Relaxed structures: Pt2S2SeTe

In Pt2S2SeTe, one S atom in 8 (site 2 of 2) was replaced by P, Cl or Br. All runs used one cell of 24 atoms, in which the atoms and the lattice relaxed.

Pt2S2SeTe (P3m1), relaxed in PBE+D3(BJ) (VASP):
{"group": "P3m1", "cell": {"a": 3.755, "c": 9.57}, "sites": [["Pt", "1c", "2/3", "1/3", 0.5234], ["Pt", "1c", "2/3", "1/3", 0.9822], ["S", "1a", 0, 0, 0.6473], ["S", "1b", "1/3", "2/3", 0.8619], ["Se", "1a", 0, 0, 0.1137], ["Te", "1b", "1/3", "2/3", 0.3714]]}

P substituting for S (site 2 of 2) in Pt2S2SeTe (P3m1), 1 in 8, relaxed in PBE+D3(BJ) (VASP):
{"group": "P3m1", "cell": {"a": 7.502, "c": 9.534}, "sites": [["P", "1a", 0, 0, 0.1413], ["Pt", "1b", "1/3", "2/3", 0.0207], ["Pt", "1b", "1/3", "2/3", 0.4709], ["Pt", "3d", 0.3326, 0.1663, 0.4771], ["Pt", "3d", 0.3336, 0.1668, 0.0198], ["S", "1c", "2/3", "1/3", 0.3528], ["S", "3d", 0.1629, 0.3258, 0.3496], ["S", "3d", 0.5016, 0.0031, 0.1386], ["Se", "1c", "2/3", "1/3", 0.8708], ["Se", "3d", 0.1654, 0.3309, 0.8912], ["Te", "1a", 0, 0, 0.6306], ["Te", "3d", 0.0023, 0.5011, 0.6279]]}

Cl substituting for S (site 2 of 2) in Pt2S2SeTe (P3m1), 1 in 8, relaxed in PBE+D3(BJ) (VASP):
{"group": "P3m1", "cell": {"a": 7.538, "c": 9.617}, "sites": [["Cl", "1a", 0, 0, 0.1455], ["Pt", "1b", "1/3", "2/3", 0.0153], ["Pt", "1b", "1/3", "2/3", 0.4835], ["Pt", "3d", 0.3332, 0.1666, 0.4788], ["Pt", "3d", 0.3429, 0.1715, 0.0118], ["S", "1c", "2/3", "1/3", 0.3557], ["S", "3d", 0.169, 0.3381, 0.3583], ["S", "3d", 0.5016, 0.0032, 0.1332], ["Se", "1c", "2/3", "1/3", 0.8774], ["Se", "3d", 0.1665, 0.333, 0.8846], ["Te", "1a", 0, 0, 0.6297], ["Te", "3d", 0.5017, 0.0034, 0.6309]]}

Br substituting for S (site 2 of 2) in Pt2S2SeTe (P3m1), 1 in 8, relaxed in PBE+D3(BJ) (VASP):
{"group": "P3m1", "cell": {"a": 7.553, "c": 9.674}, "sites": [["Br", "1a", 0, 0, 0.1537], ["Pt", "1b", "1/3", "2/3", 0.0136], ["Pt", "1b", "1/3", "2/3", 0.484], ["Pt", "3d", 0.3335, 0.1668, 0.4807], ["Pt", "3d", 0.3439, 0.1719, 0.0096], ["S", "1c", "2/3", "1/3", 0.3579], ["S", "3d", 0.1688, 0.3377, 0.3608], ["S", "3d", 0.502, 0.0039, 0.1302], ["Se", "1c", "2/3", "1/3", 0.8731], ["Se", "3d", 0.1666, 0.3332, 0.8836], ["Te", "1a", 0, 0, 0.6304], ["Te", "3d", 0.5013, 0.0027, 0.631]]}
